Relaxed structures: Sn6SiO8

In Sn6SiO8, every Sn atom was replaced by Cu, Ge or Pb. Each began in the structure of Sn6SiO8, and the atoms and the lattice relaxed within its symmetry.

Sn6SiO8 (F-43m), relaxed in optB86b-vdW+U (VASP):
{"group": "F-43m", "cell": {"a": 10.332}, "sites": [["O", "16e", 0.1064, 0.1064, 0.1064], ["O", "16e", 0.1572, 0.1572, 0.8428], ["Si", "4d", 0.25, 0.25, 0.75], ["Sn", "24f", 0, 0, 0.2437]]}

Sn6SiO8 (F-43m), relaxed in MS-B86bl (VASP):
{"group": "F-43m", "cell": {"a": 10.407}, "sites": [["O", "16e", 0.1052, 0.1052, 0.1052], ["O", "16e", 0.1578, 0.1578, 0.8422], ["Si", "4d", 0.25, 0.25, 0.75], ["Sn", "24f", 0, 0, 0.2422]]}

Sn6SiO8 (F-43m), relaxed in LDA (SIESTA):
{"group": "F-43m", "cell": {"a": 10.182}, "sites": [["O", "16e", 0.1086, 0.1086, 0.1086], ["O", "16e", 0.1565, 0.1565, 0.8435], ["Si", "4d", 0.25, 0.25, 0.75], ["Sn", "24f", 0, 0, 0.2469]]}

Cu6SiO8 (F-43m), spin-polarized, unstable to distortion according to a learned potential, relaxed in PBEsol (our DFT code):
{"group": "F-43m", "cell": {"a": 9.584}, "sites": [["Cu", "24f", 0, 0, 0.1898], ["O", "16e", 0.1342, 0.1342, 0.1342], ["O", "16e", 0.1509, 0.1509, 0.8491], ["Si", "4d", 0.25, 0.25, 0.75]]}

Cu6SiO8 (F-43m), spin-polarized, unstable to distortion according to a learned potential, relaxed in optB86b-vdW+U (VASP):
{"group": "F-43m", "cell": {"a": 9.471}, "sites": [["Cu", "24f", 0, 0, 0.1938], ["O", "16e", 0.1361, 0.1361, 0.1361], ["O", "16e", 0.1496, 0.1496, 0.8504], ["Si", "4d", 0.25, 0.25, 0.75]]}

Cu6SiO8 (F-43m), spin-polarized, unstable to distortion according to a learned potential, relaxed in MS-B86bl (VASP):
{"group": "F-43m", "cell": {"a": 9.679}, "sites": [["Cu", "24f", 0, 0, 0.1884], ["O", "16e", 0.1352, 0.1352, 0.1352], ["O", "16e", 0.1514, 0.1514, 0.8486], ["Si", "4d", 0.25, 0.25, 0.75]]}

Ge6SiO8 (F-43m), unstable to distortion according to a learned potential, relaxed in optB86b-vdW+U (VASP):
{"group": "F-43m", "cell": {"a": 9.897}, "sites": [["Ge", "24f", 0, 0, 0.2352], ["O", "16e", 0.1039, 0.1039, 0.1039], ["O", "16e", 0.1538, 0.1538, 0.8462], ["Si", "4d", 0.25, 0.25, 0.75]]}

Ge6SiO8 (F-43m), unstable to distortion according to a learned potential, relaxed in MS-B86bl (VASP):
{"group": "F-43m", "cell": {"a": 10.038}, "sites": [["Ge", "24f", 0, 0, 0.2289], ["O", "16e", 0.1004, 0.1004, 0.1004], ["O", "16e", 0.1547, 0.1547, 0.8453], ["Si", "4d", 0.25, 0.25, 0.75]]}

Pb6SiO8 (F-43m), unstable to distortion according to a learned potential, relaxed in optB86b-vdW+U (VASP):
{"group": "F-43m", "cell": {"a": 10.591}, "sites": [["O", "16e", 0.1115, 0.1115, 0.1115], ["O", "16e", 0.1593, 0.1593, 0.8407], ["Pb", "24f", 0, 0, 0.2466], ["Si", "4d", 0.25, 0.25, 0.75]]}

Pb6SiO8 (F-43m), unstable to distortion according to a learned potential, relaxed in MS-B86bl (VASP):
{"group": "F-43m", "cell": {"a": 10.76}, "sites": [["O", "16e", 0.1083, 0.1083, 0.1083], ["O", "16e", 0.1607, 0.1607, 0.8393], ["Pb", "24f", 0, 0, 0.2431], ["Si", "4d", 0.25, 0.25, 0.75]]}

Pb6SiO8 (F-43m), unstable to distortion according to a learned potential, relaxed in LDA (SIESTA):
{"group": "F-43m", "cell": {"a": 10.427}, "sites": [["O", "16e", 0.1132, 0.1132, 0.1132], ["O", "16e", 0.1585, 0.1585, 0.8415], ["Pb", "24f", 0, 0, 0.2497], ["Si", "4d", 0.25, 0.25, 0.75]]}

Ge6SiO8 (F-43m), held on the lattice of Sn6SiO8, relaxed in r2SCAN (our DFT code):
{"group": "F-43m", "cell": {"a": 10.359}, "sites": [["Ge", "24f", 0, 0, 0.222], ["O", "16e", 0.0951, 0.0951, 0.0951], ["O", "16e", 0.1568, 0.1568, 0.8432], ["Si", "4d", 0.25, 0.25, 0.75]]}

Ge6SiO8 (F-43m), held on the lattice of Sn6SiO8, relaxed in PBEsol (our DFT code):
{"group": "F-43m", "cell": {"a": 10.29}, "sites": [["Ge", "24f", 0, 0, 0.224], ["O", "16e", 0.0972, 0.0972, 0.0972], ["O", "16e", 0.156, 0.156, 0.844], ["Si", "4d", 0.25, 0.25, 0.75]]}

Ge6SiO8 (F-43m), held on the lattice of Sn6SiO8, relaxed in optB86b-vdW+U (VASP):
{"group": "F-43m", "cell": {"a": 10.331}, "sites": [["Ge", "24f", 0, 0, 0.2264], ["O", "16e", 0.0984, 0.0984, 0.0984], ["O", "16e", 0.1562, 0.1562, 0.8438], ["Si", "4d", 0.25, 0.25, 0.75]]}

Ge6SiO8 (F-43m), held on the lattice of Sn6SiO8, relaxed in MS-B86bl (VASP):
{"group": "F-43m", "cell": {"a": 10.407}, "sites": [["Ge", "24f", 0, 0, 0.2221], ["O", "16e", 0.0962, 0.0962, 0.0962], ["O", "16e", 0.1567, 0.1567, 0.8433], ["Si", "4d", 0.25, 0.25, 0.75]]}
